RbNa2P (R3m)

RbNa2P was derived from CsNa2As (R3m) by replacing As by P, then replacing Cs by Rb.

We optimised the atoms and lattice with plane-wave HSE06 in VASP, keeping the symmetry. We then ran rSCAN (GPAW) on the result. For comparison we relaxed it with r2SCAN (VASP) and the machine-learned potential PET-MAD-S 1.6.

Computing times, on virtual CPUs of a shared Intel Xeon server
Method | k-points | One run
HSE06 (VASP) | 5×5×5 | not given
r2SCAN (VASP) | 9×9×9 | not given
rSCAN (GPAW) | 9×9×9 | 9.9 min on 2 CPUs
PET-MAD-S 1.6 | n/a | under 1 s on 1 CPU
One run is the wall time to compute the 4-atom cell from scratch, at fixed geometry with those k-points, plus any analysis of its bands, orbitals and charges, which differs between methods. Semilocal runs correct the energies, forces and stresses of HSE06 (VASP) for a coarse k-mesh, and a single run's time leaves them out.

The formation energy's elemental references include orthorhombic P.

The crystal is trigonal (R3m). Its primitive cell in extended XYZ format, in Å:
4
Lattice="-2.481 4.2971 0 2.481 4.2971 0 2.481 -1.4324 -6.1107" pbc="T T T"
Na 2.481 4.297 -3.328
Na 0 5.73 -2.472
P 0 2.865 -2.563
Rb 2.481 4.297 -0.003

Property | Method and value
Band gap (eV) | HSE06 gives 0.51, r2SCAN gives 0.30, rSCAN gives 0.23
Formation energy (eV/atom) | HSE06 gives −0.286, r2SCAN gives −0.380, PET-MAD-S 1.6 gives −0.374
Volume per atom (Å³) | HSE06 gives 32.57, r2SCAN gives 32.47, PET-MAD-S 1.6 gives 32.76
Bulk modulus (GPa) | PET-MAD-S 1.6 gives 15
Shear modulus (GPa) | PET-MAD-S 1.6 gives 10
Debye temperature from elasticity (K) | PET-MAD-S 1.6 gives 229
Highest phonon at Γ (cm⁻¹) | PET-MAD-S 1.6 gives 237

In HSE06 the conduction edge is mainly P s, Na s and Rb s.

At 0 K, PBEsol in the program VASP finds no imaginary vibration at the zone centre.